Relaxed structures: Rh2AsBi

One point defect at a time was put into Rh2AsBi: As vacancy; Bi vacancy; As-on-Bi antisite. The perfect cell has 32 atoms. Its lattice was held, and the atoms relaxed.

A neutral As vacancy in Rh2AsBi (P21/c), 32-atom cell, relaxed in r2SCAN:
31
Lattice="-0.7684 6.5515 5.8389 -0.7684 -6.5515 5.8389 6.9965 0 5.7419" pbc="T T T"
Rh 0.335 -2.058 3.042
Bi 2.274 -0.495 4.279
As 0.244 2.872 4.721
As 0.218 -3.733 4.816
Rh 4.767 -1.362 5.37
Rh -0.054 5.099 5.802
Rh -0.033 -1.33 5.867
Rh 1.461 1.363 6.212
Rh 1.349 -5.205 6.34
Bi 3.939 0.563 7.144
Bi 1.953 -2.703 7.292
Bi 1.876 3.854 7.38
As -0.151 0.359 7.676
Rh 4.433 -1.888 8.281
Rh 4.405 4.653 8.296
Rh -0.406 -1.958 8.741
Rh 5.843 1.961 8.665
Rh 1.094 -4.597 9.09
Rh 1.054 1.873 9.149
As 5.759 -0.322 9.654
Bi 3.516 -3.786 10.072
Bi 3.536 2.734 10.072
Bi 1.511 -0.535 10.345
Rh 4.076 -1.31 11.156
Rh 5.427 -5.145 11.567
Rh 5.505 1.356 11.571
As 5.235 -2.909 12.654
As 5.279 3.66 12.68
Bi 3.126 0.546 13.005
Rh 5.112 1.896 14.476
As 4.851 -0.368 15.614

A neutral As vacancy in Rh2AsBi (P21/c), 32-atom cell, relaxed in PBEsol:
31
Lattice="-0.7057 6.5138 5.7908 -0.7057 -6.5138 5.7908 6.9585 0 5.7647" pbc="T T T"
Rh 0.366 -2.047 3.006
Bi 2.326 -0.512 4.227
As 0.273 2.878 4.698
As 0.251 -3.702 4.782
Rh 4.746 -1.355 5.42
Rh 0.028 -1.316 5.813
Rh 0.002 5.129 5.784
Rh 1.503 1.355 6.136
Rh 1.36 -5.201 6.281
Bi 2.037 -2.687 7.212
Bi 3.912 0.569 7.191
Bi 1.96 3.845 7.293
As -0.094 0.345 7.62
Rh 4.447 -1.884 8.31
Rh 4.421 4.633 8.315
Rh -0.317 -1.961 8.673
Rh 5.854 1.967 8.654
Rh 1.147 -4.59 8.987
Rh 1.13 1.86 9.047
As 5.797 -0.303 9.625
Bi 3.513 -3.784 10.09
Bi 3.55 2.707 10.074
Bi 1.623 -0.542 10.238
Rh 4.127 -1.297 11.149
Rh 5.539 1.328 11.538
Rh 5.465 -5.152 11.556
As 5.289 -2.901 12.604
As 5.336 3.629 12.633
Bi 3.159 0.558 12.982
Rh 5.169 1.908 14.426
As 4.944 -0.354 15.547

A neutral Bi vacancy in Rh2AsBi (P21/c), 32-atom cell, relaxed in r2SCAN:
31
Lattice="-0.7684 6.5515 5.8389 -0.7684 -6.5515 5.8389 6.9965 0 5.7419" pbc="T T T"
As 0.597 0.378 1.838
Rh 0.388 -1.918 2.945
Bi 2.306 -0.57 4.471
As 0.254 2.876 4.724
As 0.298 -3.63 4.826
Rh 4.781 -1.349 5.383
Rh -0.066 -1.363 5.806
Rh -0.057 5.185 5.877
Rh 1.444 1.371 6.216
Bi 3.891 0.514 7.185
Bi 1.928 3.828 7.336
As -0.142 0.325 7.668
Rh 4.451 -1.882 8.348
Rh 4.371 4.669 8.291
Rh 5.874 1.951 8.631
Rh -0.517 -1.903 8.831
Rh 1.094 -4.7 9.109
Rh 1.064 1.899 9.114
As 5.618 -0.377 9.768
Bi 3.509 -3.8 10
Bi 3.519 2.751 10.115
Bi 1.546 -0.592 10.191
Rh 3.989 -1.372 11.23
Rh 5.472 -5.213 11.55
Rh 5.513 1.342 11.567
Rh 0.65 1.299 12.014
As 5.258 -2.887 12.673
As 5.228 3.663 12.666
Bi 3.13 0.604 12.991
Rh 5.153 1.974 14.5
As 4.833 -0.35 15.578

A neutral Bi vacancy in Rh2AsBi (P21/c), 32-atom cell, relaxed in PBEsol:
31
Lattice="-0.7057 6.5138 5.7908 -0.7057 -6.5138 5.7908 6.9585 0 5.7647" pbc="T T T"
As 0.603 0.367 1.832
Rh 0.401 -1.924 2.92
Bi 2.354 -0.572 4.403
As 0.278 2.878 4.695
As 0.342 -3.598 4.797
Rh 4.77 -1.335 5.423
Rh -0.009 -1.332 5.76
Rh 0.005 5.173 5.819
Rh 1.488 1.372 6.133
Bi 3.865 0.52 7.217
Bi 2.015 3.826 7.246
As -0.082 0.318 7.607
Rh 4.391 4.641 8.319
Rh 4.428 -1.879 8.381
Rh 5.872 1.947 8.633
Rh -0.407 -1.921 8.737
Rh 1.172 -4.652 9.002
Rh 1.143 1.887 9.005
As 5.637 -0.364 9.742
Bi 1.68 -0.621 10.046
Bi 3.524 -3.8 10.052
Bi 3.516 2.725 10.137
Rh 4.035 -1.354 11.244
Rh 5.51 -5.196 11.529
Rh 5.543 1.325 11.545
Rh 0.761 1.259 11.868
As 5.316 -2.886 12.625
As 5.269 3.639 12.632
Bi 3.16 0.622 12.989
Rh 5.218 1.978 14.458
As 4.935 -0.338 15.507

A neutral As-on-Bi antisite in Rh2AsBi (P21/c), 32-atom cell, relaxed in r2SCAN:
32
Lattice="-0.7684 6.5515 5.8389 -0.7684 -6.5515 5.8389 6.9965 0 5.7419" pbc="T T T"
As 0.608 0.379 1.842
Rh 0.341 -1.955 2.943
Bi 2.314 -0.535 4.422
As 0.223 -3.647 4.776
As 0.203 2.906 4.755
Rh 4.813 -1.335 5.353
Rh 0.04 -1.393 5.887
Rh -0.014 5.246 5.854
Rh 1.431 1.37 6.176
Rh 1.459 -5.071 6.272
Bi 3.892 0.512 7.163
Bi 1.941 3.822 7.32
As 1.791 -2.833 7.466
As -0.137 0.373 7.67
Rh 4.273 -1.958 8.25
Rh 4.431 4.639 8.295
Rh 5.863 1.931 8.629
Rh -0.301 -1.982 8.736
Rh 1.054 -4.578 9.087
Rh 1.048 1.941 9.119
As 5.605 -0.441 9.725
Bi 3.519 -3.812 10.079
Bi 3.529 2.753 10.1
Bi 1.546 -0.495 10.278
Rh 4.02 -1.361 11.233
Rh 5.5 1.297 11.537
Rh 5.494 -5.231 11.558
As 5.244 -2.913 12.653
As 5.202 3.672 12.663
Bi 3.168 0.563 13.015
Rh 5.125 1.96 14.468
As 4.896 -0.377 15.556

A neutral As-on-Bi antisite in Rh2AsBi (P21/c), 32-atom cell, relaxed in PBEsol:
32
Lattice="-0.7057 6.5138 5.7908 -0.7057 -6.5138 5.7908 6.9585 0 5.7647" pbc="T T T"
As 0.609 0.362 1.838
Rh 0.367 -1.959 2.907
Bi 2.368 -0.549 4.364
As 0.256 -3.609 4.743
As 0.226 2.903 4.725
Rh 4.803 -1.321 5.399
Rh 0.091 -1.356 5.828
Rh 0.047 5.226 5.799
Rh 1.475 1.366 6.099
Rh 1.504 -5.042 6.195
Bi 3.864 0.524 7.199
Bi 2.031 3.817 7.232
As 1.873 -2.806 7.396
As -0.075 0.363 7.611
Rh 4.272 -1.953 8.266
Rh 4.449 4.612 8.323
Rh 5.859 1.931 8.635
Rh -0.219 -1.981 8.661
Rh 1.123 -4.557 8.994
Rh 1.123 1.931 9.019
As 5.625 -0.431 9.7
Bi 3.526 -3.815 10.1
Bi 3.528 2.729 10.12
Bi 1.665 -0.506 10.163
Rh 4.064 -1.358 11.234
Rh 5.533 -5.213 11.54
Rh 5.528 1.275 11.514
As 5.305 -2.908 12.613
As 5.258 3.637 12.616
Bi 3.204 0.573 13.003
Rh 5.185 1.962 14.423
As 4.991 -0.359 15.488
